Computed properties of NiCuO4 (Amm2)

NiCuO4 was built from FeCuO4 (Amm2; itself made from CuO2 by substitution) by replacing Fe by Ni.

How was it computed?
The geometry is from rev-vdW-DF2 (VASP, 520 eV cutoff) under symmetry constraints.

Computing times, on virtual CPUs of a shared server
Method | k-points | One run
rev-vdW-DF2 (VASP) | 10×14×14 | 2.3 min on 8 CPUs
r2SCAN+rVV10 (VASP) | 10×14×14 | 18 min on 6 CPUs
One run is the wall time to compute the 6-atom cell from scratch, at fixed geometry with those k-points, plus any analysis of its bands, orbitals and charges, which differs between methods.

A machine-learned potential finds that this structure, once disturbed, distorts and gains at least 240 meV per atom. The density of states is a broadened average over interpolated bands, and can be 20% or more from the value at the Fermi level itself. The properties listed below are for a state with no moment on Ni.

Where are the atoms?
The crystal is orthorhombic (Amm2). Its primitive cell in POSCAR format:
NiCuO4
1.0
3.9406 0 0
0 1.4172 4.9391
0 -1.4172 4.9391
O Ni Cu
4 1 1
Direct
0 0.5294 0.5294
0.5 0.4634 0.4634
0 0.7956 0.7956
0.5 0.2137 0.2137
0.5 0.8406 0.8406
0 0.1573 0.1573

What does the calculation predict?
Property | rev-vdW-DF2
Formation energy (eV/atom) | −0.458
Volume per atom (Å³) | 9.19
Density of states at E_F (states/eV per atom) | 0.53

It has no band gap in rev-vdW-DF2, and the states at the Fermi level are mainly O p and Cu d. Local-orbital LDA in the program SIESTA disagrees on the formation energy, giving −0.656 eV/atom.